Relaxed structures: W2MoS2Se2Te2

In W2MoS2Se2Te2, every Mo atom was replaced by Ti, Nb, Hf or Ta. Each began in the structure of W2MoS2Se2Te2, and the atoms and the lattice relaxed within its symmetry.

W2TiS2Se2Te2 (P3m1), spin-polarized, relaxed in rev-vdW-DF2 (VASP):
{"group": "P3m1", "cell": {"a": 3.296, "c": 20.812}, "sites": [["S", "1b", "1/3", "2/3", 0.0773], ["S", "1b", "1/3", "2/3", 0.9297], ["Se", "1a", 0, 0, 0.2261], ["Se", "1a", 0, 0, 0.3886], ["Te", "1b", "1/3", "2/3", 0.5503], ["Te", "1b", "1/3", "2/3", 0.7455], ["Ti", "1a", 0, 0, 0.6478], ["W", "1a", 0, 0, 0.0035], ["W", "1b", "1/3", "2/3", 0.3073]]}

W2NbS2Se2Te2 (P3m1), unstable to distortion according to a learned potential, relaxed in rev-vdW-DF2 (VASP):
{"group": "P3m1", "cell": {"a": 3.311, "c": 20.792}, "sites": [["Nb", "1a", 0, 0, 0.6472], ["S", "1b", "1/3", "2/3", 0.0776], ["S", "1b", "1/3", "2/3", 0.9304], ["Se", "1a", 0, 0, 0.2265], ["Se", "1a", 0, 0, 0.3885], ["Te", "1b", "1/3", "2/3", 0.5486], ["Te", "1b", "1/3", "2/3", 0.7458], ["W", "1a", 0, 0, 0.004], ["W", "1b", "1/3", "2/3", 0.3075]]}

W2HfS2Se2Te2 (P3m1), unstable to distortion according to a learned potential, relaxed in rev-vdW-DF2 (VASP):
{"group": "P3m1", "cell": {"a": 3.311, "c": 21.112}, "sites": [["Hf", "1a", 0, 0, 0.6479], ["S", "1b", "1/3", "2/3", 0.0783], ["S", "1b", "1/3", "2/3", 0.9333], ["Se", "1a", 0, 0, 0.2252], ["Se", "1a", 0, 0, 0.3848], ["Te", "1b", "1/3", "2/3", 0.5434], ["Te", "1b", "1/3", "2/3", 0.7525], ["W", "1a", 0, 0, 0.0057], ["W", "1b", "1/3", "2/3", 0.3049]]}

W2TaS2Se2Te2 (P3m1), unstable to distortion according to a learned potential, relaxed in rev-vdW-DF2 (VASP):
{"group": "P3m1", "cell": {"a": 3.309, "c": 20.793}, "sites": [["S", "1b", "1/3", "2/3", 0.0775], ["S", "1b", "1/3", "2/3", 0.9302], ["Se", "1a", 0, 0, 0.2266], ["Se", "1a", 0, 0, 0.3887], ["Ta", "1a", 0, 0, 0.6472], ["Te", "1b", "1/3", "2/3", 0.5483], ["Te", "1b", "1/3", "2/3", 0.7462], ["W", "1a", 0, 0, 0.0038], ["W", "1b", "1/3", "2/3", 0.3076]]}
